Relaxed structures: Nb3B2

In Nb3B2, one Nb atom in 18 (12-fold site) was replaced by Mg or Cd. All runs used one cell of 30 atoms, in which the atoms and the lattice relaxed.

Nb3B2 (P4/mbm), relaxed in vdW-DF3-opt1 (Quantum ESPRESSO):
{"group": "P4/mbm", "cell": {"a": 6.185, "c": 3.28}, "sites": [["B", "4g", 0.1055, 0.3945, 0], ["Nb", "2a", 0, 0, 0], ["Nb", "4h", 0.1789, 0.6789, 0.5]]}

Mg substituting for Nb (12-fold site) in Nb3B2 (P4/mbm), 1 in 18, relaxed in r2SCAN (our DFT code):
{"group": "P4/m", "cell": {"a": 6.196, "c": 9.901}, "sites": [["B", "4j", 0.1048, 0.399, 0], ["B", "8l", 0.1062, 0.3952, 0.3326], ["Mg", "1a", 0, 0, 0], ["Nb", "1c", 0.5, 0.5, 0], ["Nb", "2g", 0, 0, 0.3327], ["Nb", "2h", 0.5, 0.5, 0.3341], ["Nb", "4k", 0.1777, 0.6788, 0.5], ["Nb", "8l", 0.1788, 0.6756, 0.1678]]}

Mg substituting for Nb (12-fold site) in Nb3B2 (P4/mbm), 1 in 18, relaxed in PBEsol (our DFT code):
{"group": "P4/m", "cell": {"a": 6.157, "c": 9.822}, "sites": [["B", "4j", 0.1055, 0.3989, 0], ["B", "8l", 0.1065, 0.3946, 0.3326], ["Mg", "1a", 0, 0, 0], ["Nb", "1c", 0.5, 0.5, 0], ["Nb", "2g", 0, 0, 0.3325], ["Nb", "2h", 0.5, 0.5, 0.3343], ["Nb", "4k", 0.1778, 0.679, 0.5], ["Nb", "8l", 0.179, 0.6756, 0.1679]]}

Mg substituting for Nb (12-fold site) in Nb3B2 (P4/mbm), 1 in 18, relaxed in vdW-DF3-opt1 (Quantum ESPRESSO):
{"group": "P4/m", "cell": {"a": 6.175, "c": 9.857}, "sites": [["B", "4j", 0.1049, 0.3987, 0], ["B", "8l", 0.1062, 0.3951, 0.3326], ["Mg", "1a", 0, 0, 0], ["Nb", "1c", 0.5, 0.5, 0], ["Nb", "2g", 0, 0, 0.3324], ["Nb", "2h", 0.5, 0.5, 0.3343], ["Nb", "4k", 0.1781, 0.6794, 0.5], ["Nb", "8l", 0.1793, 0.676, 0.1678]]}

Mg substituting for Nb (12-fold site) in Nb3B2 (P4/mbm), 1 in 18, relaxed in r2SCAN+rVV10 (our DFT code):
{"group": "P4/m", "cell": {"a": 6.186, "c": 9.879}, "sites": [["B", "4j", 0.105, 0.3986, 0], ["B", "8l", 0.1063, 0.395, 0.3326], ["Mg", "1a", 0, 0, 0], ["Nb", "1c", 0.5, 0.5, 0], ["Nb", "2g", 0, 0, 0.3326], ["Nb", "2h", 0.5, 0.5, 0.3341], ["Nb", "4k", 0.1777, 0.6789, 0.5], ["Nb", "8l", 0.1789, 0.6758, 0.1677]]}

Mg substituting for Nb (12-fold site) in Nb3B2 (P4/mbm), 1 in 18, relaxed in HSE06 (our DFT code):
{"group": "P4/m", "cell": {"a": 6.169, "c": 9.864}, "sites": [["B", "4j", 0.1057, 0.3993, 0], ["B", "8l", 0.1068, 0.3946, 0.3325], ["Mg", "1a", 0, 0, 0], ["Nb", "1c", 0.5, 0.5, 0], ["Nb", "2g", 0, 0, 0.3329], ["Nb", "2h", 0.5, 0.5, 0.334], ["Nb", "4k", 0.1773, 0.6785, 0.5], ["Nb", "8l", 0.1785, 0.6754, 0.1676]]}

Cd substituting for Nb (12-fold site) in Nb3B2 (P4/mbm), 1 in 18, relaxed in r2SCAN (our DFT code):
{"group": "P4/m", "cell": {"a": 6.211, "c": 9.908}, "sites": [["B", "4j", 0.108, 0.4057, 0], ["B", "8l", 0.1067, 0.3949, 0.3329], ["Cd", "1a", 0, 0, 0], ["Nb", "1c", 0.5, 0.5, 0], ["Nb", "2g", 0, 0, 0.3335], ["Nb", "2h", 0.5, 0.5, 0.3346], ["Nb", "4k", 0.1774, 0.6789, 0.5], ["Nb", "8l", 0.179, 0.6747, 0.1686]]}

Cd substituting for Nb (12-fold site) in Nb3B2 (P4/mbm), 1 in 18, relaxed in PBEsol (our DFT code):
{"group": "P4/m", "cell": {"a": 6.171, "c": 9.831}, "sites": [["B", "4j", 0.1085, 0.4048, 0], ["B", "8l", 0.1071, 0.3944, 0.3329], ["Cd", "1a", 0, 0, 0], ["Nb", "1c", 0.5, 0.5, 0], ["Nb", "2g", 0, 0, 0.3333], ["Nb", "2h", 0.5, 0.5, 0.3349], ["Nb", "4k", 0.1775, 0.679, 0.5], ["Nb", "8l", 0.1791, 0.6747, 0.1686]]}

Cd substituting for Nb (12-fold site) in Nb3B2 (P4/mbm), 1 in 18, relaxed in vdW-DF3-opt1 (Quantum ESPRESSO):
{"group": "P4/m", "cell": {"a": 6.19, "c": 9.866}, "sites": [["B", "4j", 0.1082, 0.4054, 0], ["B", "8l", 0.1067, 0.3948, 0.3329], ["Cd", "1a", 0, 0, 0], ["Nb", "1c", 0.5, 0.5, 0], ["Nb", "2g", 0, 0, 0.3333], ["Nb", "2h", 0.5, 0.5, 0.3349], ["Nb", "4k", 0.1778, 0.6794, 0.5], ["Nb", "8l", 0.1795, 0.675, 0.1686]]}

Cd substituting for Nb (12-fold site) in Nb3B2 (P4/mbm), 1 in 18, relaxed in r2SCAN+rVV10 (our DFT code):
{"group": "P4/m", "cell": {"a": 6.2, "c": 9.888}, "sites": [["B", "4j", 0.1081, 0.4053, 0], ["B", "8l", 0.1068, 0.3948, 0.3329], ["Cd", "1a", 0, 0, 0], ["Nb", "1c", 0.5, 0.5, 0], ["Nb", "2g", 0, 0, 0.3334], ["Nb", "2h", 0.5, 0.5, 0.3347], ["Nb", "4k", 0.1774, 0.679, 0.5], ["Nb", "8l", 0.1791, 0.6749, 0.1685]]}

Cd substituting for Nb (12-fold site) in Nb3B2 (P4/mbm), 1 in 18, relaxed in HSE06 (our DFT code):
{"group": "P4/m", "cell": {"a": 6.184, "c": 9.871}, "sites": [["B", "4j", 0.1085, 0.4055, 0], ["B", "8l", 0.1073, 0.3944, 0.3328], ["Cd", "1a", 0, 0, 0], ["Nb", "1c", 0.5, 0.5, 0], ["Nb", "2g", 0, 0, 0.3336], ["Nb", "2h", 0.5, 0.5, 0.3345], ["Nb", "4k", 0.1771, 0.6786, 0.5], ["Nb", "8l", 0.1788, 0.6743, 0.1685]]}
